Relaxed structures: In5AlAs6

In In5AlAs6, one As atom in 12 (site 4 of 6) was replaced by Si, P or Ge. All runs used one cell of 24 atoms, in which the atoms and the lattice relaxed.

In5AlAs6 (P1), relaxed in r2SCAN:
24
Lattice="-2.468 4.2659 6.9703 2.4677 4.2656 -6.9702 -11.0846 2.1334 0.0074" pbc="T T T"
As -8.611 6.4 -6.95
In -4.928 4.266 -4.358
In -8.593 6.399 -4.323
As -2.46 4.266 -3.477
As -6.143 6.399 -3.358
Al -6.16 2.133 -0.87
In -9.808 4.267 -0.867
In -2.499 4.266 -0.856
Al -6.16 6.398 -0.87
In -9.809 8.532 -0.867
In -2.5 8.532 -0.856
As -7.267 4.265 -0.067
As -7.267 8.531 -0.066
As -3.828 2.133 -0.048
As -11.079 6.4 0.02
As -3.828 6.399 -0.048
In -3.719 2.133 2.583
In -7.396 4.266 2.612
In -11.061 6.399 2.648
In -3.719 6.399 2.583
As -1.249 2.133 3.47
As -4.928 4.266 3.494
As -1.249 6.399 3.47
As -8.611 6.399 3.612

In5AlAs6 (P1), relaxed in PBE:
24
Lattice="-2.5055 4.3129 7.0653 2.505 4.3121 -7.0649 -11.2351 2.1568 0.0137" pbc="T T T"
As -8.726 6.47 -7.037
In -4.99 4.312 -4.414
In -8.704 6.469 -4.377
As -2.493 4.312 -3.52
As -6.226 6.468 -3.396
Al -6.243 2.156 -0.879
In -9.937 4.314 -0.873
In -2.534 4.313 -0.868
Al -6.243 6.468 -0.879
In -9.937 8.626 -0.873
In -2.534 8.625 -0.867
As -7.363 4.312 -0.064
As -7.363 8.625 -0.063
As -3.885 2.156 -0.047
As -11.231 6.47 0.028
As -3.885 6.469 -0.047
In -3.769 2.157 2.616
In -3.77 6.469 2.616
In -7.496 4.313 2.651
In -11.21 6.47 2.688
As -1.27 2.157 3.52
As -4.998 4.313 3.545
As -1.271 6.469 3.52
As -8.731 6.469 3.669

Si substituting for As (site 4 of 6) in In5AlAs6 (P1), 1 in 12, relaxed in r2SCAN:
24
Lattice="-2.504 4.2253 7.011 2.5012 4.2102 -7.0025 -11.1492 2.1124 0.042" pbc="T T T"
As 2.483 4.209 -6.985
In -4.953 4.3 -4.37
In -8.551 6.33 -4.3
As -2.48 4.203 -3.48
As 1.221 6.31 -3.519
Si -6.199 6.322 -3.306
Al -6.2 2.11 -0.864
In -2.5 4.22 -0.852
Al -6.194 6.331 -0.852
In -2.514 8.435 -0.855
In -9.854 4.211 -0.842
In -9.855 8.449 -0.843
As -3.862 2.11 -0.032
As -7.316 4.217 -0.034
As -3.856 6.324 -0.015
As -7.317 8.439 -0.027
As -11.143 6.33 0.065
In -3.748 2.116 2.605
In -7.463 4.144 2.634
In -3.726 6.329 2.606
In -11.121 6.333 2.703
As -4.994 4.23 3.521
As -1.268 6.341 3.495
As -8.661 6.332 3.646

Si substituting for As (site 4 of 6) in In5AlAs6 (P1), 1 in 12, relaxed in PBE:
24
Lattice="-2.503 4.3029 7.0845 2.5002 4.276 -7.0691 -11.2188 2.1485 0.0177" pbc="T T T"
As 2.49 4.273 -7.052
In -5.019 4.37 -4.417
In -8.61 6.435 -4.362
As 1.238 2.152 -3.55
As -2.506 4.273 -3.524
As 1.227 6.411 -3.549
Si -6.233 6.425 -3.351
Al -6.244 2.146 -0.89
In -9.915 4.285 -0.867
In -2.52 4.291 -0.864
Al -6.238 6.441 -0.881
In -9.915 8.591 -0.865
In -2.534 8.577 -0.864
As -3.884 2.144 -0.045
As -7.351 4.289 -0.048
As -11.208 6.437 0.046
As -3.882 6.43 -0.026
As -7.352 8.581 -0.035
In -3.772 2.152 2.623
In -3.754 6.442 2.628
In -7.524 4.218 2.656
In -11.187 6.444 2.718
As -5.015 4.302 3.546
As -8.698 6.442 3.672

P substituting for As (site 4 of 6) in In5AlAs6 (P1), 1 in 12, relaxed in r2SCAN:
24
Lattice="-2.4619 4.2551 6.9473 2.4616 4.2547 -6.9472 -11.0572 2.1279 0.0074" pbc="T T T"
As -8.579 6.383 -6.906
In -4.942 4.292 -4.327
In -8.516 6.379 -4.278
As -2.468 4.263 -3.467
As 1.23 6.373 -3.488
P -6.125 6.382 -3.344
Al -6.152 2.127 -0.867
In -9.784 4.252 -0.866
In -2.489 4.255 -0.852
Al -6.148 6.382 -0.924
In -9.783 8.515 -0.861
In -2.484 8.51 -0.843
As -3.82 2.127 -0.051
As -7.248 4.256 -0.065
As -3.829 6.382 -0.068
As -7.248 8.508 -0.065
As -11.049 6.383 0.02
In -3.698 2.122 2.572
In -7.396 4.219 2.624
In -11.039 6.387 2.642
In -3.731 6.388 2.559
As -4.916 4.247 3.485
As -1.254 6.393 3.452
As -8.589 6.383 3.598

P substituting for As (site 4 of 6) in In5AlAs6 (P1), 1 in 12, relaxed in PBE:
24
Lattice="-2.4977 4.3015 7.0377 2.4969 4.3002 -7.0371 -11.2027 2.1515 0.0127" pbc="T T T"
As -8.691 6.452 -6.987
In -5.005 4.34 -4.378
In -8.62 6.448 -4.327
As -2.502 4.31 -3.509
As 1.246 6.44 -3.53
P -6.205 6.451 -3.381
Al -6.234 2.15 -0.877
In -9.907 4.298 -0.873
In -2.522 4.302 -0.863
Al -6.229 6.451 -0.942
In -9.906 8.608 -0.867
In -2.517 8.602 -0.853
As -3.876 2.151 -0.051
As -7.341 4.303 -0.063
As -3.886 6.451 -0.069
As -7.34 8.599 -0.063
As -11.196 6.453 0.027
In -3.747 2.145 2.603
In -3.782 6.458 2.59
In -7.494 4.262 2.663
In -11.183 6.457 2.681
As -4.983 4.293 3.533
As -1.275 6.462 3.498
As -8.706 6.452 3.652

Ge substituting for As (site 4 of 6) in In5AlAs6 (P1), 1 in 12, relaxed in r2SCAN:
24
Lattice="-2.5029 4.2264 7.0258 2.501 4.2212 -7.0233 -11.1432 2.1145 0.0415" pbc="T T T"
As 2.483 4.221 -7.017
In -4.937 4.292 -4.394
In -8.575 6.342 -4.335
As 1.24 2.12 -3.522
As -2.468 4.213 -3.488
As 1.221 6.327 -3.532
Ge -6.199 6.333 -3.301
Al -6.191 2.113 -0.868
In -2.501 4.226 -0.856
In -2.517 8.446 -0.867
In -9.853 8.457 -0.853
In -9.852 4.22 -0.847
Al -6.188 6.337 -0.83
As -3.856 2.113 -0.032
As -7.312 4.22 -0.039
As -3.847 6.334 -0.01
As -7.312 8.453 -0.036
As -11.136 6.339 0.062
In -3.75 2.118 2.608
In -7.451 4.16 2.625
In -3.723 6.333 2.614
In -11.119 6.339 2.703
As -4.986 4.233 3.529
As -8.656 6.338 3.652

Ge substituting for As (site 4 of 6) in In5AlAs6 (P1), 1 in 12, relaxed in PBE:
24
Lattice="-2.5279 4.2877 7.1232 2.5263 4.2736 -7.1153 -11.2678 2.1426 0.0388" pbc="T T T"
In -4.995 4.344 -4.457
In -8.676 6.425 -4.399
As 1.253 2.147 -3.566
As 1.236 6.408 -3.573
As -2.497 4.268 -3.532
Ge -6.269 6.414 -3.337
Al -6.259 2.14 -0.882
In -9.963 4.279 -0.858
In -2.531 4.282 -0.866
In -9.963 8.569 -0.863
In -2.548 8.56 -0.875
Al -6.257 6.425 -0.833
As -3.9 2.141 -0.034
As -7.389 4.275 -0.043
As -3.892 6.418 -0.009
As -7.39 8.567 -0.035
As -0.017 8.56 0.013
As -11.26 6.424 0.066
In -3.793 2.146 2.639
In -3.767 6.422 2.648
In -7.532 4.223 2.657
In -11.246 6.425 2.741
As -5.038 4.29 3.577
As -8.751 6.425 3.706
